Relaxed structures: Au3Mg4

Biaxial strain was applied to Au3Mg4 in the (110) plane. Positive strain is tensile. The atoms and the rest of the lattice relaxed, so that the only stress is the imposed one.

Au3Mg4 (I4/mmm), +1.2% biaxial strain in the (110) plane, relaxed in r2SCAN (our DFT code):
{"group": "Fmmm", "cell": {"a": 4.967, "b": 5.059, "c": 20.969}, "sites": [["Au", "4a", 0, 0, 0], ["Au", "8i", 0, 0, 0.2936], ["Mg", "8i", 0, 0, 0.1558], ["Mg", "8i", 0, 0, 0.4313]]}

Au3Mg4 (I4/mmm), +1.2% biaxial strain in the (110) plane, relaxed in PBEsol (VASP):
{"group": "Fmmm", "cell": {"a": 4.942, "b": 5.034, "c": 20.85}, "sites": [["Au", "4a", 0, 0, 0], ["Au", "8i", 0, 0, 0.2924], ["Mg", "8i", 0, 0, 0.1556], ["Mg", "8i", 0, 0, 0.4312]]}

Au3Mg4 (I4/mmm), +1.2% biaxial strain in the (110) plane, relaxed in HSE06 (our DFT code):
{"group": "Fmmm", "cell": {"a": 4.986, "b": 5.08, "c": 20.979}, "sites": [["Au", "4a", 0, 0, 0], ["Au", "8i", 0, 0, 0.2929], ["Mg", "8i", 0, 0, 0.1551], ["Mg", "8i", 0, 0, 0.4315]]}

Au3Mg4 (I4/mmm), +2.4% biaxial strain in the (110) plane, relaxed in r2SCAN (our DFT code):
{"group": "Fmmm", "cell": {"a": 4.936, "b": 5.119, "c": 21.218}, "sites": [["Au", "4a", 0, 0, 0], ["Au", "8i", 0, 0, 0.2935], ["Mg", "8i", 0, 0, 0.1565], ["Mg", "8i", 0, 0, 0.4315]]}

Au3Mg4 (I4/mmm), +2.4% biaxial strain in the (110) plane, relaxed in PBEsol (VASP):
{"group": "Fmmm", "cell": {"a": 4.911, "b": 5.094, "c": 21.097}, "sites": [["Au", "4a", 0, 0, 0], ["Au", "8i", 0, 0, 0.2923], ["Mg", "8i", 0, 0, 0.1564], ["Mg", "8i", 0, 0, 0.4313]]}

Au3Mg4 (I4/mmm), +2.4% biaxial strain in the (110) plane, relaxed in HSE06 (our DFT code):
{"group": "Fmmm", "cell": {"a": 4.95, "b": 5.141, "c": 21.228}, "sites": [["Au", "4a", 0, 0, 0], ["Au", "8i", 0, 0, 0.2928], ["Mg", "8i", 0, 0, 0.1558], ["Mg", "8i", 0, 0, 0.4316]]}

Au3Mg4 (I4/mmm), +3.6% biaxial strain in the (110) plane, relaxed in r2SCAN (our DFT code):
{"group": "Fmmm", "cell": {"a": 4.905, "b": 5.179, "c": 21.466}, "sites": [["Au", "4a", 0, 0, 0], ["Au", "8i", 0, 0, 0.2933], ["Mg", "8i", 0, 0, 0.1572], ["Mg", "8i", 0, 0, 0.4316]]}

Au3Mg4 (I4/mmm), +3.6% biaxial strain in the (110) plane, relaxed in PBEsol (VASP):
{"group": "Fmmm", "cell": {"a": 4.881, "b": 5.153, "c": 21.344}, "sites": [["Au", "4a", 0, 0, 0], ["Au", "8i", 0, 0, 0.292], ["Mg", "8i", 0, 0, 0.1571], ["Mg", "8i", 0, 0, 0.4314]]}

Au3Mg4 (I4/mmm), +3.6% biaxial strain in the (110) plane, relaxed in HSE06 (our DFT code):
{"group": "Fmmm", "cell": {"a": 4.917, "b": 5.201, "c": 21.477}, "sites": [["Au", "4a", 0, 0, 0], ["Au", "8i", 0, 0, 0.2926], ["Mg", "8i", 0, 0, 0.1565], ["Mg", "8i", 0, 0, 0.4316]]}

Au3Mg4 (I4/mmm), +3.6% biaxial strain in the (110) plane, other dimensions held, relaxed in r2SCAN (our DFT code):
{"group": "Fmmm", "cell": {"a": 4.999, "b": 5.179, "c": 21.466}, "sites": [["Au", "4a", 0, 0, 0], ["Au", "8i", 0, 0, 0.2939], ["Mg", "8i", 0, 0, 0.1581], ["Mg", "8i", 0, 0, 0.4315]]}

Au3Mg4 (I4/mmm), +3.6% biaxial strain in the (110) plane, other dimensions held, relaxed in PBEsol (VASP):
{"group": "Fmmm", "cell": {"a": 4.974, "b": 5.153, "c": 21.344}, "sites": [["Au", "4a", 0, 0, 0], ["Au", "8i", 0, 0, 0.2926], ["Mg", "8i", 0, 0, 0.1581], ["Mg", "8i", 0, 0, 0.4314]]}

Au3Mg4 (I4/mmm), +3.6% biaxial strain in the (110) plane, other dimensions held, relaxed in HSE06 (our DFT code):
{"group": "Fmmm", "cell": {"a": 5.02, "b": 5.201, "c": 21.477}, "sites": [["Au", "4a", 0, 0, 0], ["Au", "8i", 0, 0, 0.2933], ["Mg", "8i", 0, 0, 0.1575], ["Mg", "8i", 0, 0, 0.4315]]}
